Relaxed structures: PdCoO2

The amount of Pt in PdCoO2 was varied, by putting it in place of one Pd atom in cells of 28 and 16 atoms. In each cell the atoms and the lattice relaxed.

PdCoO2 (R-3m), relaxed in AM05 (VASP):
{"group": "R-3m", "cell": {"a": 2.813, "c": 17.599}, "sites": [["Co", "3a", 0, 0, 0], ["O", "6c", 0, 0, 0.3875], ["Pd", "3b", 0, 0, 0.5]]}

Pt substituting for Pd in PdCoO2 (R-3m), 14.3% Pt, relaxed in r2SCAN (our DFT code):
{"group": "R-3", "cell": {"a": 7.474, "c": 17.761}, "sites": [["Co", "3a", 0, 0, 0], ["Co", "18f", 0.0475, 0.2384, 0.6667], ["O", "6c", 0, 0, 0.3878], ["O", "18f", 0.0475, 0.2378, 0.2794], ["O", "18f", 0.0479, 0.2381, 0.054], ["Pd", "18f", 0.0486, 0.2385, 0.1667], ["Pt", "3b", 0, 0, 0.5]]}

Pt substituting for Pd in PdCoO2 (R-3m), 14.3% Pt, relaxed in PBEsol (our DFT code):
{"group": "R-3", "cell": {"a": 7.444, "c": 17.641}, "sites": [["Co", "3b", 0, 0, 0.5], ["Co", "18f", 0.0475, 0.8091, 0.1667], ["O", "6c", 0, 0, 0.112], ["O", "18f", 0.0474, 0.8097, 0.7793], ["O", "18f", 0.048, 0.8099, 0.5541], ["Pd", "18f", 0.0485, 0.8099, 0.6667], ["Pt", "3a", 0, 0, 0]]}

Pt substituting for Pd in PdCoO2 (R-3m), 14.3% Pt, relaxed in HSE06 (our DFT code):
{"group": "R-3", "cell": {"a": 7.478, "c": 17.623}, "sites": [["Co", "3a", 0, 0, 0], ["Co", "18f", 0.0475, 0.2384, 0.6668], ["O", "6c", 0, 0, 0.3873], ["O", "18f", 0.0476, 0.2381, 0.2793], ["O", "18f", 0.0481, 0.2382, 0.054], ["Pd", "18f", 0.0488, 0.2388, 0.1667], ["Pt", "3b", 0, 0, 0.5]]}

Pt substituting for Pd in PdCoO2 (R-3m), 14.3% Pt, relaxed in HISS (our DFT code):
{"group": "R-3", "cell": {"a": 7.456, "c": 17.573}, "sites": [["Co", "3b", 0, 0, 0.5], ["Co", "18f", 0.0475, 0.8092, 0.1668], ["O", "6c", 0, 0, 0.1128], ["O", "18f", 0.0477, 0.8095, 0.7793], ["O", "18f", 0.0481, 0.8099, 0.554], ["Pd", "18f", 0.0489, 0.8101, 0.6667], ["Pt", "3a", 0, 0, 0]]}

Pt substituting for Pd in PdCoO2 (R-3m), 25% Pt, relaxed in r2SCAN (our DFT code):
{"group": "R-3m", "cell": {"a": 5.649, "c": 17.766}, "sites": [["Co", "3b", 0, 0, 0.5], ["Co", "9d", 0, 0.5, 0.5], ["O", "6c", 0, 0, 0.1121], ["O", "18h", 0.0003, 0.5001, 0.8873], ["Pd", "9e", 0, 0.5, 0], ["Pt", "3a", 0, 0, 0]]}

Pt substituting for Pd in PdCoO2 (R-3m), 25% Pt, relaxed in PBEsol (our DFT code):
{"group": "R-3m", "cell": {"a": 5.627, "c": 17.655}, "sites": [["Co", "3a", 0, 0, 0], ["Co", "9e", 0, 0.5, 0], ["O", "6c", 0, 0, 0.3881], ["O", "18h", 0.0003, 0.5002, 0.3873], ["Pd", "9d", 0, 0.5, 0.5], ["Pt", "3b", 0, 0, 0.5]]}

Pt substituting for Pd in PdCoO2 (R-3m), 25% Pt, relaxed in AM05 (VASP):
{"group": "R-3m", "cell": {"a": 5.623, "c": 17.641}, "sites": [["Co", "3b", 0, 0, 0.5], ["Co", "9d", 0, 0.5, 0.5], ["O", "6c", 0, 0, 0.1119], ["O", "18h", 0.0003, 0.5002, 0.8874], ["Pd", "9e", 0, 0.5, 0], ["Pt", "3a", 0, 0, 0]]}

Pt substituting for Pd in PdCoO2 (R-3m), 25% Pt, relaxed in HSE06 (our DFT code):
{"group": "R-3m", "cell": {"a": 5.651, "c": 17.633}, "sites": [["Co", "3a", 0, 0, 0], ["Co", "9e", 0, 0.5, 0], ["O", "6c", 0, 0, 0.3874], ["O", "18h", 0.0001, 0.5001, 0.3873], ["Pd", "9d", 0, 0.5, 0.5], ["Pt", "3b", 0, 0, 0.5]]}

Pt substituting for Pd in PdCoO2 (R-3m), 25% Pt, relaxed in HISS (our DFT code):
{"group": "R-3m", "cell": {"a": 5.635, "c": 17.583}, "sites": [["Co", "3a", 0, 0, 0], ["Co", "9e", 0, 0.5, 0], ["O", "6c", 0, 0, 0.3873], ["O", "18h", 0.0001, 0.5001, 0.3873], ["Pd", "9d", 0, 0.5, 0.5], ["Pt", "3b", 0, 0, 0.5]]}
